Relaxed structures: Zr2FeAs2

In Zr2FeAs2, every Fe atom was replaced by Cr or Co. Each began in the structure of Zr2FeAs2, and the atoms and the lattice relaxed within its symmetry.

Zr2FeAs2 (P63/mmc), unstable to distortion according to a learned potential, relaxed in PBEsol (VASP):
{"group": "P6_3/mmc", "cell": {"a": 4.047, "c": 11.843}, "sites": [["As", "2a", 0, 0, 0], ["As", "2c", "1/3", "2/3", 0.25], ["Fe", "2b", 0, 0, 0.25], ["Zr", "4f", "1/3", "2/3", 0.6159]]}

Zr2CoAs2 (P63/mmc), spin-polarized, unstable to distortion according to a learned potential, relaxed in PBEsol (VASP):
{"group": "P6_3/mmc", "cell": {"a": 3.969, "c": 12.4}, "sites": [["As", "2a", 0, 0, 0], ["As", "2c", "1/3", "2/3", 0.25], ["Co", "2b", 0, 0, 0.25], ["Zr", "4f", "1/3", "2/3", 0.6147]]}
